EuAs2P8 (Cmc21)

The starting structure is that of BaP10 (Cmc21), with Ba replaced by Eu, and the P on one of its sites replaced by As.

Method
VASP relaxed the atoms and the lattice in PBE+U, with PBE PAW potentials (P, As, Eu), a 520 eV cutoff, Gaussian smearing of 0.1 eV, U = 6 eV on Eu f and 5×5×2 k-points along the computed cell's own vectors. The spins are collinear and spin–orbit coupling is left out, so no moment has an orbital part. An atom's moment is the part within a sphere round it, so the atoms' moments needn't add up to the cell's. In a test, a search of spin orders like the one below ended with antiparallel spins for three in four known antiferromagnets, and with parallel ones for seven in eight ferromagnets.

Computing times, on virtual CPUs of a shared server
Method | k-points | Work | Runs | Total CPU time
PBE+U (VASP) | 5×5×2 | 1 cell of 22 atoms, relaxed | 4 | 5.1 h
A total includes any relaxation, mostly from another method's geometry, and further runs for band edges, spin states, other properties or references, whose cells and meshes can differ.

The PBE+U formation energy is against the pure elements, each relaxed by the same method, and has no fitted corrections. In a test on known compounds, such values lay typically 0.05 eV per atom from measured enthalpies, and over 0.18 in one case of ten. It doesn't show whether the crystal is stable against other compounds.

Structure
The crystal is orthorhombic (Cmc21). Its 22-atom cell in extended XYZ format, in Å:
22
Lattice="3.3063 -6.3472 0 3.3063 6.3472 0 0 0 12.2264" pbc="T T T"
P 3.306 -1.342 7.403
P 3.306 1.342 1.289
P 3.306 -5.382 6.781
P 3.306 5.382 0.667
P 3.306 -1.133 9.567
P 3.306 1.133 3.453
P 3.306 3.915 11.254
P 3.306 -3.915 5.141
P 3.306 5.25 9.516
P 3.306 -5.25 3.403
P 3.306 0.753 6.851
P 3.306 -0.753 0.738
P 4.905 1.76 8.005
P 1.708 -1.76 1.892
P 1.708 1.76 8.005
P 4.905 -1.76 1.892
As 4.956 0.476 10.041
As 1.657 -0.476 3.928
As 1.657 0.476 10.041
As 4.956 -0.476 3.928
Eu 3.306 -4.191 0.436
Eu 3.306 4.191 6.55

Spin moments in μB, in the same order of atoms:
PBE+U: −0.01 −0.01 −0.01 −0.01 0.00 0.00 −0.01 −0.01 −0.01 −0.01 0.00 0.00 0.00 0.00 0.00 0.00 0.00 0.00 0.00 0.00 6.74 6.74

Results
Property | Method and value
Net spin moment of the 22-atom cell | PBE+U gives 14.00 μB
Formation energy | PBE+U gives −0.209 eV/atom
Volume | PBE+U gives 23.33 Å³ per atom

In PBE+U the state given has parallel spins, and a gap at the computed k-points. Its spins started with sizes of 7 μB on Eu. The crystal was first relaxed from a start with parallel spins, and one other pattern of signs was then tried at that geometry. The first state is the one given. The other had antiparallel spins that cancel, and lay within 1 meV per atom of Eu of it, above or below. So small a difference leaves the true order open. The relaxation kept the symmetry of the atoms and their starting spins. Any distortions of under 0.02 Å were then averaged out.